Relaxed structures: LiMnSnO4

In LiMnSnO4, the spins of the Mn atoms were started parallel, alternating in sign from one plane of Mn to the next, or absent. Indices refer to the conventional cell of the ordered crystal (Pmc21). The atoms, the lattice and the sizes of the moments relaxed in each state.

LiMnSnO4 (Pmc21), spins ferromagnetic, relaxed in PBEsol (VASP):
{"group": "Pmc2_1", "cell": {"a": 3.007, "b": 5.413, "c": 9.605}, "sites": [["Li", "2b", 0.5, 0.2038, 0.9591], ["Mn", "2b", 0.5, 0.214, 0.3481], ["O", "2a", 0, 0.0618, 0.4635], ["O", "2a", 0, 0.3564, 0.2545], ["O", "2b", 0.5, 0.1518, 0.7477], ["O", "2b", 0.5, 0.4724, 0.5196], ["Sn", "2a", 0, 0.3174, 0.6365]]}

LiMnSnO4 (Pmc21), spins alternating (001) planes, relaxed in PBEsol (VASP):
{"group": "Pmc2_1", "cell": {"a": 3.003, "b": 5.406, "c": 9.653}, "sites": [["Li", "2b", 0.5, 0.2045, 0.4567], ["Mn", "2b", 0.5, 0.2155, 0.8488], ["O", "2a", 0, 0.0622, 0.9628], ["O", "2a", 0, 0.3599, 0.7571], ["O", "2b", 0.5, 0.15, 0.2466], ["O", "2b", 0.5, 0.4736, 0.0207], ["Sn", "2a", 0, 0.317, 0.1363]]}

LiMnSnO4 (Pmc21), no spin, relaxed in PBEsol (VASP):
{"group": "Pmc2_1", "cell": {"a": 3.051, "b": 5.09, "c": 9.489}, "sites": [["Li", "2b", 0.5, 0.2017, 0.9525], ["Mn", "2b", 0.5, 0.2294, 0.3523], ["O", "2a", 0, 0.051, 0.4582], ["O", "2a", 0, 0.3836, 0.2714], ["O", "2b", 0.5, 0.0971, 0.7406], ["O", "2b", 0.5, 0.4585, 0.5167], ["Sn", "2a", 0, 0.2896, 0.6372]]}
